Relaxed structures: HfTa2NbC4

One point defect at a time was put into HfTa2NbC4: C vacancy (next to 1 Hf, 2 Nb and 3 Ta); Hf-on-Ta antisite. The perfect cell has 32 atoms. Its lattice was held, and the atoms relaxed.

A neutral C vacancy (next to 1 Hf, 2 Nb and 3 Ta) in HfTa2NbC4 (C2/m), 32-atom cell, relaxed in r2SCAN:
31
Lattice="-4.3317 -1.593 -5.431 -5.2888 4.779 0.0031 0.9572 6.372 -5.4341" pbc="T T T"
C -4.853 6.378 -10.175
Ta -6.217 7.89 -9.544
C -7.671 6.389 -8.814
Nb -3.948 3.116 -8.143
Nb -3.924 6.454 -8.103
C -5.309 4.778 -7.494
C -5.327 7.974 -7.489
Ta -6.734 3.21 -6.768
Ta -6.74 6.369 -6.822
Ta -1.396 4.748 -6.714
C -2.853 3.191 -6.143
C -8.136 4.778 -6.097
C -2.847 6.367 -6.137
Hf -4.318 4.769 -5.453
Hf -4.315 1.587 -5.417
Hf -4.328 7.96 -5.405
C -0.528 4.78 -4.766
C -5.82 3.191 -4.734
C -5.818 6.354 -4.735
Ta -1.969 3.19 -4.057
Ta -7.153 4.847 -4.082
Ta -1.932 6.379 -4.067
C -3.34 1.57 -3.376
C -3.341 4.779 -3.372
Nb -4.815 3.169 -2.72
Nb -4.762 6.374 -2.707
C -0.987 3.193 -2.058
C -6.277 4.771 -2.041
Ta -2.403 1.61 -1.391
C -3.808 3.188 -0.679
Hf -0.025 0.015 -0.053

A neutral C vacancy (next to 1 Hf, 2 Nb and 3 Ta) in HfTa2NbC4 (C2/m), 32-atom cell, relaxed in PBEsol:
31
Lattice="-4.3045 -1.5834 -5.3987 -5.2561 4.7503 0.0034 0.9515 6.3337 -5.4021" pbc="T T T"
C -4.821 6.339 -10.113
Ta -6.178 7.848 -9.486
C -7.629 6.351 -8.759
Nb -3.916 3.097 -8.093
Nb -3.897 6.412 -8.058
C -5.271 4.749 -7.451
C -5.288 7.924 -7.446
Ta -6.698 6.334 -6.777
Ta -6.692 3.187 -6.729
Ta -1.389 4.726 -6.679
C -2.837 3.171 -6.109
C -8.086 4.75 -6.064
C -2.83 6.329 -6.102
Hf -4.29 1.577 -5.385
Hf -4.292 4.741 -5.419
Hf -4.3 7.914 -5.375
C -5.784 3.172 -4.704
C -0.523 4.752 -4.734
C -5.78 6.317 -4.706
Ta -7.113 4.814 -4.058
Ta -1.954 3.168 -4.039
Ta -1.919 6.34 -4.042
C -3.326 1.562 -3.354
C -3.324 4.751 -3.35
Nb -4.787 3.154 -2.704
Nb -4.741 6.336 -2.69
C -0.976 3.175 -2.047
C -6.232 4.743 -2.029
Ta -2.388 1.594 -1.379
C -3.785 3.169 -0.677
Hf -0.022 0.013 -0.049

A neutral Hf-on-Ta antisite in HfTa2NbC4 (C2/m), 32-atom cell, relaxed in r2SCAN:
32
Lattice="-4.3317 -1.593 -5.431 -5.2888 4.779 0.0031 0.9572 6.372 -5.4341" pbc="T T T"
C -4.856 6.373 -10.174
Ta -6.265 7.966 -9.498
C -2.386 4.779 -8.81
C -7.672 6.373 -8.806
Nb -3.852 3.189 -8.16
Nb -3.862 6.363 -8.145
C -5.325 4.775 -7.487
C -5.32 7.962 -7.492
Ta -6.726 3.189 -6.791
Ta -1.435 4.781 -6.803
Ta -6.73 6.37 -6.797
C -2.856 3.182 -6.154
C -8.136 4.781 -6.118
C -2.85 6.374 -6.122
Hf -4.331 1.591 -5.42
Hf -9.613 3.196 -5.432
Hf -4.327 4.772 -5.437
Hf -4.331 7.964 -5.434
C -0.509 4.805 -4.762
C -5.795 6.347 -4.75
C -5.816 3.184 -4.742
Hf -1.936 3.186 -4.071
Ta -7.221 4.774 -4.061
Ta -1.934 6.376 -4.066
C -3.359 1.569 -3.355
C -3.361 4.803 -3.363
Nb -4.816 3.188 -2.709
Nb -4.816 6.376 -2.711
C -6.277 4.78 -2.052
C -0.984 3.192 -2.029
Ta -2.399 1.592 -1.357
C -3.806 3.186 -0.681

A neutral Hf-on-Ta antisite in HfTa2NbC4 (C2/m), 32-atom cell, relaxed in PBEsol:
32
Lattice="-4.3045 -1.5834 -5.3987 -5.2561 4.7503 0.0034 0.9515 6.3337 -5.4021" pbc="T T T"
C -4.824 6.335 -10.111
Ta -6.226 7.918 -9.443
C -2.376 4.75 -8.757
C -7.629 6.335 -8.752
Nb -3.83 3.168 -8.112
Nb -3.837 6.325 -8.097
C -5.286 4.746 -7.444
C -5.282 7.915 -7.449
Ta -1.427 4.751 -6.761
Ta -6.687 6.331 -6.754
Ta -6.684 3.17 -6.75
C -2.839 3.163 -6.119
C -8.087 4.753 -6.083
C -2.833 6.335 -6.087
Hf -4.303 1.582 -5.389
Hf -9.553 3.177 -5.399
Hf -4.3 4.742 -5.404
Hf -4.304 7.916 -5.402
C -5.778 3.165 -4.711
C -0.505 4.775 -4.732
C -5.758 6.31 -4.72
Hf -1.925 3.167 -4.046
Ta -7.177 4.746 -4.038
Ta -1.923 6.337 -4.044
C -3.343 1.56 -3.335
C -3.345 4.773 -3.343
Nb -4.784 3.169 -2.693
Nb -4.786 6.339 -2.696
C -0.973 3.172 -2.019
C -6.233 4.751 -2.041
Ta -2.383 1.584 -1.348
C -3.784 3.167 -0.678
